Al7N2P5 (R3m)

This crystal was modelled from Ga7N2P5 (R3m; itself made from GaP by substitution) by replacing Ga by Al.

Structure relaxed by r2SCAN in our DFT code. Also run on that structure: the hybrid HSE06 (our DFT code). Relaxed separately: PBEsol (our DFT code).

Computing times, on virtual CPUs of a shared AMD EPYC server
Method | k-points | One run
r2SCAN (our DFT code) | 8×8×8 | 2.9 min on 1 CPU
r2SCAN (VASP) | 8×8×8 | not given
PBEsol (our DFT code) | 8×8×8 | 84 s on 1 CPU
OFR2 (VASP) | 8×8×8 | not given
r2SCAN+D4 (our DFT code) | 8×8×8 | 98 s on 1 CPU
HISS (our DFT code) | 5×5×5 | 74 s on 2 CPUs
HSE06 (our DFT code) | 4×4×4 | 65 s on 2 CPUs
One run is the wall time to compute the 14-atom cell from scratch, at fixed geometry with those k-points, plus any analysis of its bands, orbitals and charges, which differs between methods. Semilocal runs correct the energies, forces and stresses of HSE06 (our DFT code) for a coarse k-mesh, and a single run's time leaves them out.

The formation energy's elemental references include orthorhombic P. The HSE06 k-mesh is coarse, which can put its gap about 0.1 eV off.

The crystal is trigonal (R3m). Its primitive cell in POSCAR format:
Al7N2P5
1.0
3.6587 0 0
-1.8293 -3.1685 0
0 2.1123 -21.0813
N P Al
2 5 7
Direct
0.0302 0.0604 0.0906
0.3259 0.6517 0.9776
0.742 0.4839 0.2259
0.4601 0.9202 0.3803
0.1783 0.3566 0.535
0.8965 0.7931 0.6896
0.6147 0.2294 0.8441
0.0007 0.0013 0.002
0.7049 0.4098 0.1147
0.4229 0.8458 0.2686
0.1411 0.2822 0.4232
0.8593 0.7186 0.5779
0.5775 0.155 0.7325
0.296 0.592 0.888

At 0 K, r2SCAN finds no imaginary vibration at the zone centre, though the machine-learned potential SevenNet-l3i5 finds it unstable, with imaginary vibration in a supercell of 56 atoms (down to 37i cm⁻¹).

Property | Method and value
Band gap (eV) | r2SCAN gives 0.67, HSE06 gives 1.03, PBEsol gives 0.22
Formation energy (eV/atom) | r2SCAN gives −0.710, PBEsol gives −0.569
Volume per atom (Å³) | r2SCAN gives 17.46, PBEsol gives 17.39
Bulk modulus (GPa) | PBEsol gives 100

In r2SCAN the gap is direct; the valence edge is mainly P p; the conduction edge is mainly Al s and N s. The hybrid HISS in our DFT code disagrees on the band gap, giving 1.50 eV. The tight-binding model GFN1-xTB disagrees on the volume per atom, giving 19.07 Å³.